Relaxed structures: Mg2Zn3S5

One point defect at a time was put into Mg2Zn3S5: Zn vacancy (site 2 of 2); S interstitial. The perfect cell has 30 atoms. Its lattice was held, and the atoms relaxed.

A neutral Zn vacancy (site 2 of 2) in Mg2Zn3S5 (Imm2), 30-atom cell, spin-polarized, relaxed in r2SCAN:
29
Lattice="-3.881 0 -5.4872 -7.7621 0 5.4872 1.9405 9.7522 2.7436" pbc="T T T"
Zn -3.899 0 -5.436
S -3.879 1.872 -4.04
Zn -5.838 1.844 -2.723
Zn -1.932 1.858 -2.72
Mg -1.945 5.91 -2.743
S -1.935 3.829 -1.459
S -5.83 3.857 -1.492
S -1.853 0 -1.354
S -9.717 0 -1.3
S -5.867 0 -1.327
S -1.938 7.881 -1.296
Zn -7.746 0 0.017
Mg -3.888 3.777 -0.027
Mg -0.005 3.842 0.001
Mg -7.76 3.856 -0.026
Zn -3.898 7.908 0.02
Zn 0.009 7.894 0.024
S -7.768 5.93 1.276
S -3.89 5.896 1.251
S 0.005 5.923 1.285
S -3.887 1.802 1.449
S -7.754 1.875 1.419
Zn -5.811 1.849 2.744
Mg -5.82 5.896 2.718
Mg -1.947 5.976 2.716
S -5.827 3.822 4.02
S -5.814 7.877 4.163
S -1.947 7.95 4.192
Zn -3.87 7.903 5.487

A neutral Zn vacancy (site 2 of 2) in Mg2Zn3S5 (Imm2), 30-atom cell, spin-polarized, relaxed in PBEsol (doubtful):
29
Lattice="-3.8606 0 -5.4589 -7.7212 0 5.4589 1.9303 9.7219 2.7295" pbc="T T T"
Zn -3.895 0 -5.427
S -3.861 1.846 -4.01
Zn -5.829 1.822 -2.711
Zn -1.92 1.822 -2.693
Mg -1.937 5.899 -2.721
S -5.794 3.834 -1.502
S -1.926 3.801 -1.464
S -9.661 0 -1.29
S -5.801 0 -1.298
S -1.897 0 -1.308
S -1.931 7.876 -1.281
Zn -7.696 0 0.005
Mg -3.867 3.735 -0.009
Mg -7.714 3.836 -0.022
Mg -0.006 3.823 0.009
Zn -3.899 7.9 0.018
Zn 0.01 7.9 0.037
S -3.864 5.888 1.227
S -7.726 5.924 1.258
S 0.004 5.921 1.265
S -3.867 1.724 1.418
S -7.71 1.85 1.421
Zn -5.76 1.836 2.722
Mg -5.784 5.886 2.707
Mg -1.936 5.987 2.721
S -5.796 3.798 3.987
S -1.937 7.998 4.147
S -5.779 7.872 4.151
Zn -3.83 7.886 5.452

A neutral S interstitial in Mg2Zn3S5 (Imm2), 30-atom cell, relaxed in r2SCAN:
31
Lattice="-3.881 0 -5.4872 -7.7621 0 5.4872 1.9405 9.7522 2.7436" pbc="T T T"
S -3.896 1.846 -4.042
Zn -5.815 1.916 -2.717
Zn -1.96 1.863 -2.713
Zn -1.948 9.726 -2.696
S -2.049 3.772 -1.381
S -5.841 3.87 -1.422
S -5.773 0.042 -1.316
S -9.698 0.066 -1.279
S -1.899 7.833 -1.336
Zn -7.737 0.037 -0.055
Zn -3.817 0.079 0.002
Mg -0.066 3.824 0.007
Zn -3.803 7.92 0.037
Mg -7.712 3.723 0.087
Mg -3.945 3.898 0.085
S -8.331 6.222 0.57
S -0.01 5.894 1.3
S -3.83 5.984 1.353
S 0.029 9.736 1.419
S -7.771 1.762 1.473
S -3.889 1.896 1.464
S -7.354 5.131 2.08
Mg -9.677 5.816 2.738
Zn -5.841 1.875 2.754
Mg -1.883 5.939 2.773
Mg -5.36 5.855 3.21
S -5.833 8.009 4.138
S -1.828 7.968 4.144
S -5.797 3.659 4.192
Zn -3.777 8.262 5.32
Zn -7.742 7.854 5.511

A neutral S interstitial in Mg2Zn3S5 (Imm2), 30-atom cell, relaxed in PBEsol:
31
Lattice="-3.8606 0 -5.4589 -7.7212 0 5.4589 1.9303 9.7219 2.7295" pbc="T T T"
S -3.878 1.836 -4.02
Zn -5.787 1.905 -2.708
Zn -1.956 1.856 -2.698
Zn -1.941 9.7 -2.683
S -2.054 3.757 -1.383
S -5.82 3.854 -1.438
S -5.743 0.046 -1.309
S -9.646 0.063 -1.261
S -1.884 7.821 -1.325
Zn -7.691 0.03 -0.052
Zn -3.8 0.082 -0.001
Mg -0.08 3.818 0.007
Zn 0.02 7.843 0.027
Zn -3.779 7.908 0.033
Mg -7.679 3.694 0.079
Mg -3.944 3.889 0.092
S -8.284 6.188 0.55
S 0.003 5.892 1.284
S -3.811 5.984 1.334
S 0.028 9.712 1.414
S -7.738 1.743 1.472
S -3.873 1.881 1.459
S -7.292 5.09 2.076
Zn -5.814 1.85 2.734
Mg -9.611 5.802 2.726
Mg -1.869 5.935 2.756
Mg -5.302 5.839 3.222
S -5.795 7.992 4.139
S -1.815 7.959 4.127
S -5.784 3.635 4.152
Zn -3.749 8.232 5.306
